Relaxed structures: Ga3B2As5

In Ga3B2As5, every As atom was replaced by P or Sb. Each began in the structure of Ga3B2As5, and the atoms and the lattice relaxed within its symmetry.

Ga3B2As5 (Imm2), relaxed in r2SCAN:
{"group": "Imm2", "cell": {"a": 3.729, "b": 18.652, "c": 5.394}, "sites": [["As", "2a", 0, 0, 0.7841], ["As", "4d", 0, 0.1868, 0.777], ["As", "4d", 0, 0.4003, 0.7096], ["B", "4d", 0, 0.0945, 0.9964], ["Ga", "2b", 0, 0.5, 0.0001], ["Ga", "4d", 0, 0.3006, 0.9999]]}

Ga3B2P5 (Imm2), relaxed in PBEsol:
{"group": "Imm2", "cell": {"a": 3.543, "b": 17.772, "c": 5.161}, "sites": [["B", "4d", 0, 0.094, 0.9971], ["Ga", "2b", 0, 0.5, 0.0002], ["Ga", "4d", 0, 0.3006, 0.9985], ["P", "2a", 0, 0, 0.7888], ["P", "4d", 0, 0.1854, 0.78], ["P", "4d", 0, 0.4004, 0.7048]]}

Ga3B2Sb5 (Imm2), relaxed in r2SCAN:
{"group": "Imm2", "cell": {"a": 4.058, "b": 20.321, "c": 5.844}, "sites": [["B", "4d", 0, 0.0945, 0.9983], ["Ga", "2b", 0, 0.5, 0.9999], ["Ga", "4d", 0, 0.3, 0.9991], ["Sb", "2a", 0, 0, 0.7802], ["Sb", "4d", 0, 0.1874, 0.7743], ["Sb", "4d", 0, 0.4002, 0.7132]]}

Ga3B2Sb5 (Imm2), relaxed in PBEsol:
{"group": "Imm2", "cell": {"a": 4.031, "b": 20.22, "c": 5.82}, "sites": [["B", "4d", 0, 0.0943, 0.0008], ["Ga", "2b", 0, 0.5, 0.0001], ["Ga", "4d", 0, 0.2997, 0.0018], ["Sb", "2a", 0, 0, 0.2183], ["Sb", "4d", 0, 0.1867, 0.225], ["Sb", "4d", 0, 0.4001, 0.2882]]}

Ga3B2P5 (Imm2), held on the lattice of Ga3B2As5, relaxed in r2SCAN:
{"group": "Imm2", "cell": {"a": 3.729, "b": 18.653, "c": 5.394}, "sites": [["B", "4d", 0, 0.4054, 0.9919], ["Ga", "2a", 0, 0, 0.9997], ["Ga", "4d", 0, 0.1981, 0.0034], ["P", "2b", 0, 0.5, 0.7857], ["P", "4d", 0, 0.0993, 0.7076], ["P", "4d", 0, 0.3136, 0.7794]]}

Ga3B2P5 (Imm2), held on the lattice of Ga3B2As5, relaxed in PBEsol:
{"group": "Imm2", "cell": {"a": 3.713, "b": 18.597, "c": 5.383}, "sites": [["B", "4d", 0, 0.4057, 0.0074], ["Ga", "2a", 0, 0, 0.0001], ["Ga", "4d", 0, 0.1982, 0.9971], ["P", "2b", 0, 0.5, 0.2125], ["P", "4d", 0, 0.0993, 0.2947], ["P", "4d", 0, 0.3141, 0.2194]]}
